Relaxed structures: HfNb2Mn

In HfNb2Mn, every Hf atom was replaced by Ti, Zr or Ta. Each began in the structure of HfNb2Mn, and the atoms and the lattice relaxed within its symmetry.

HfNb2Mn (Immm), relaxed in PBEsol (our DFT code):
{"group": "Immm", "cell": {"a": 3.176, "b": 4.462, "c": 9.273}, "sites": [["Hf", "2a", 0, 0, 0], ["Mn", "2c", 0, 0, 0.5], ["Nb", "4j", 0, 0.5, 0.2317]]}

HfNb2Mn (Immm), relaxed in LDA (VASP):
{"group": "Immm", "cell": {"a": 3.162, "b": 4.432, "c": 9.211}, "sites": [["Hf", "2a", 0, 0, 0], ["Mn", "2c", 0, 0, 0.5], ["Nb", "4j", 0, 0.5, 0.232]]}

HfNb2Mn (Immm), relaxed in TM (VASP):
{"group": "Immm", "cell": {"a": 3.193, "b": 4.487, "c": 9.32}, "sites": [["Hf", "2a", 0, 0, 0], ["Mn", "2c", 0, 0, 0.5], ["Nb", "4j", 0, 0.5, 0.2309]]}

HfNb2Mn (Immm), relaxed in HSE06 (our DFT code):
{"group": "Immm", "cell": {"a": 3.205, "b": 4.445, "c": 9.497}, "sites": [["Hf", "2a", 0, 0, 0], ["Mn", "2c", 0, 0, 0.5], ["Nb", "4j", 0, 0.5, 0.2288]]}

TiNb2Mn (Immm), relaxed in PBEsol (our DFT code):
{"group": "Immm", "cell": {"a": 3.121, "b": 4.387, "c": 8.937}, "sites": [["Mn", "2c", 0, 0, 0.5], ["Nb", "4j", 0, 0.5, 0.2347], ["Ti", "2a", 0, 0, 0]]}

TiNb2Mn (Immm), relaxed in LDA (VASP):
{"group": "Immm", "cell": {"a": 3.11, "b": 4.38, "c": 8.851}, "sites": [["Mn", "2c", 0, 0, 0.5], ["Nb", "4j", 0, 0.5, 0.2347], ["Ti", "2a", 0, 0, 0]]}

TiNb2Mn (Immm), relaxed in TM (VASP):
{"group": "Immm", "cell": {"a": 3.141, "b": 4.417, "c": 9.006}, "sites": [["Mn", "2c", 0, 0, 0.5], ["Nb", "4j", 0, 0.5, 0.2335], ["Ti", "2a", 0, 0, 0]]}

TiNb2Mn (Immm), relaxed in HSE06 (our DFT code):
{"group": "Immm", "cell": {"a": 3.144, "b": 4.344, "c": 9.162}, "sites": [["Mn", "2c", 0, 0, 0.5], ["Nb", "4j", 0, 0.5, 0.2307], ["Ti", "2a", 0, 0, 0]]}

ZrNb2Mn (Immm), relaxed in PBEsol (our DFT code):
{"group": "Immm", "cell": {"a": 3.181, "b": 4.483, "c": 9.318}, "sites": [["Mn", "2c", 0, 0, 0.5], ["Nb", "4j", 0, 0.5, 0.2317], ["Zr", "2a", 0, 0, 0]]}

ZrNb2Mn (Immm), relaxed in LDA (VASP):
{"group": "Immm", "cell": {"a": 3.168, "b": 4.46, "c": 9.262}, "sites": [["Mn", "2c", 0, 0, 0.5], ["Nb", "4j", 0, 0.5, 0.2316], ["Zr", "2a", 0, 0, 0]]}

ZrNb2Mn (Immm), relaxed in TM (VASP):
{"group": "Immm", "cell": {"a": 3.202, "b": 4.515, "c": 9.379}, "sites": [["Mn", "2c", 0, 0, 0.5], ["Nb", "4j", 0, 0.5, 0.2305], ["Zr", "2a", 0, 0, 0]]}

ZrNb2Mn (Immm), relaxed in HSE06 (our DFT code):
{"group": "Immm", "cell": {"a": 3.212, "b": 4.466, "c": 9.525}, "sites": [["Mn", "2c", 0, 0, 0.5], ["Nb", "4j", 0, 0.5, 0.229], ["Zr", "2a", 0, 0, 0]]}

TaNb2Mn (Immm), relaxed in PBEsol (our DFT code):
{"group": "Immm", "cell": {"a": 3.145, "b": 4.418, "c": 9.053}, "sites": [["Mn", "2c", 0, 0, 0.5], ["Nb", "4j", 0, 0.5, 0.2383], ["Ta", "2a", 0, 0, 0]]}

TaNb2Mn (Immm), relaxed in LDA (VASP):
{"group": "Immm", "cell": {"a": 3.135, "b": 4.416, "c": 8.978}, "sites": [["Mn", "2c", 0, 0, 0.5], ["Nb", "4j", 0, 0.5, 0.2382], ["Ta", "2a", 0, 0, 0]]}

TaNb2Mn (Immm), relaxed in TM (VASP):
{"group": "Immm", "cell": {"a": 3.161, "b": 4.437, "c": 9.11}, "sites": [["Mn", "2c", 0, 0, 0.5], ["Nb", "4j", 0, 0.5, 0.2371], ["Ta", "2a", 0, 0, 0]]}

TaNb2Mn (Immm), relaxed in HSE06 (our DFT code):
{"group": "Immm", "cell": {"a": 3.153, "b": 4.41, "c": 9.256}, "sites": [["Mn", "2c", 0, 0, 0.5], ["Nb", "4j", 0, 0.5, 0.234], ["Ta", "2a", 0, 0, 0]]}

TaNb2Mn (Immm), held on the lattice of HfNb2Mn, relaxed in r2SCAN (our DFT code):
{"group": "Immm", "cell": {"a": 3.204, "b": 4.488, "c": 9.397}, "sites": [["Mn", "2c", 0, 0, 0.5], ["Nb", "4j", 0, 0.5, 0.2365], ["Ta", "2a", 0, 0, 0]]}

TaNb2Mn (Immm), held on the lattice of HfNb2Mn, relaxed in PBEsol (our DFT code):
{"group": "Immm", "cell": {"a": 3.176, "b": 4.462, "c": 9.273}, "sites": [["Mn", "2c", 0, 0, 0.5], ["Nb", "4j", 0, 0.5, 0.2383], ["Ta", "2a", 0, 0, 0]]}

TaNb2Mn (Immm), held on the lattice of HfNb2Mn, relaxed in LDA (VASP):
{"group": "Immm", "cell": {"a": 3.162, "b": 4.432, "c": 9.211}, "sites": [["Mn", "2c", 0, 0, 0.5], ["Nb", "4j", 0, 0.5, 0.2384], ["Ta", "2a", 0, 0, 0]]}

TaNb2Mn (Immm), held on the lattice of HfNb2Mn, relaxed in TM (VASP):
{"group": "Immm", "cell": {"a": 3.192, "b": 4.488, "c": 9.322}, "sites": [["Mn", "2c", 0, 0, 0.5], ["Nb", "4j", 0, 0.5, 0.2368], ["Ta", "2a", 0, 0, 0]]}

TaNb2Mn (Immm), held on the lattice of HfNb2Mn, relaxed in HSE06 (our DFT code):
{"group": "Immm", "cell": {"a": 3.206, "b": 4.445, "c": 9.496}, "sites": [["Mn", "2c", 0, 0, 0.5], ["Nb", "4j", 0, 0.5, 0.2341], ["Ta", "2a", 0, 0, 0]]}
